Relaxed structures: Ga5P3As2

In Ga5P3As2, every Ga atom was replaced by Al or In. Each began in the structure of Ga5P3As2, and the atoms and the lattice relaxed within its symmetry.

Ga5P3As2 (I-4m2), relaxed in LAK (VASP):
{"group": "I-4m2", "cell": {"a": 3.969, "c": 28.077}, "sites": [["As", "4f", 0, 0.5, 0.1492], ["Ga", "2a", 0, 0, 0], ["Ga", "4e", 0, 0, 0.2013], ["Ga", "4e", 0, 0, 0.4029], ["P", "2d", 0, 0.5, 0.75], ["P", "4f", 0, 0.5, 0.5485]]}

Al5P3As2 (I-4m2), relaxed in LAK (VASP):
{"group": "I-4m2", "cell": {"a": 3.953, "c": 27.932}, "sites": [["Al", "2b", 0, 0, 0.5], ["Al", "4e", 0, 0, 0.097], ["Al", "4e", 0, 0, 0.2986], ["As", "4f", 0, 0.5, 0.6492], ["P", "2c", 0, 0.5, 0.25], ["P", "4f", 0, 0.5, 0.0485]]}

In5P3As2 (I-4m2), relaxed in LAK (VASP):
{"group": "I-4m2", "cell": {"a": 4.295, "c": 30.333}, "sites": [["As", "4f", 0, 0.5, 0.6495], ["In", "2b", 0, 0, 0.5], ["In", "4e", 0, 0, 0.0975], ["In", "4e", 0, 0, 0.2986], ["P", "2c", 0, 0.5, 0.25], ["P", "4f", 0, 0.5, 0.0487]]}

Al5P3As2 (I-4m2), held on the lattice of Ga5P3As2, relaxed in PBE (VASP):
{"group": "I-4m2", "cell": {"a": 3.962, "c": 27.967}, "sites": [["Al", "2b", 0, 0, 0.5], ["Al", "4e", 0, 0, 0.097], ["Al", "4e", 0, 0, 0.2986], ["As", "4f", 0, 0.5, 0.6492], ["P", "2c", 0, 0.5, 0.25], ["P", "4f", 0, 0.5, 0.0485]]}

Al5P3As2 (I-4m2), held on the lattice of Ga5P3As2, relaxed in LAK (VASP):
{"group": "I-4m2", "cell": {"a": 3.969, "c": 28.078}, "sites": [["Al", "2b", 0, 0, 0.5], ["Al", "4e", 0, 0, 0.097], ["Al", "4e", 0, 0, 0.2986], ["As", "4f", 0, 0.5, 0.6492], ["P", "2c", 0, 0.5, 0.25], ["P", "4f", 0, 0.5, 0.0485]]}

Al5P3As2 (I-4m2), held on the lattice of Ga5P3As2, relaxed in LDA (CP2K):
{"group": "I-4m2", "cell": {"a": 3.884, "c": 27.412}, "sites": [["Al", "2a", 0, 0, 0], ["Al", "4e", 0, 0, 0.2013], ["Al", "4e", 0, 0, 0.4028], ["As", "4f", 0, 0.5, 0.1493], ["P", "2d", 0, 0.5, 0.75], ["P", "4f", 0, 0.5, 0.5486]]}
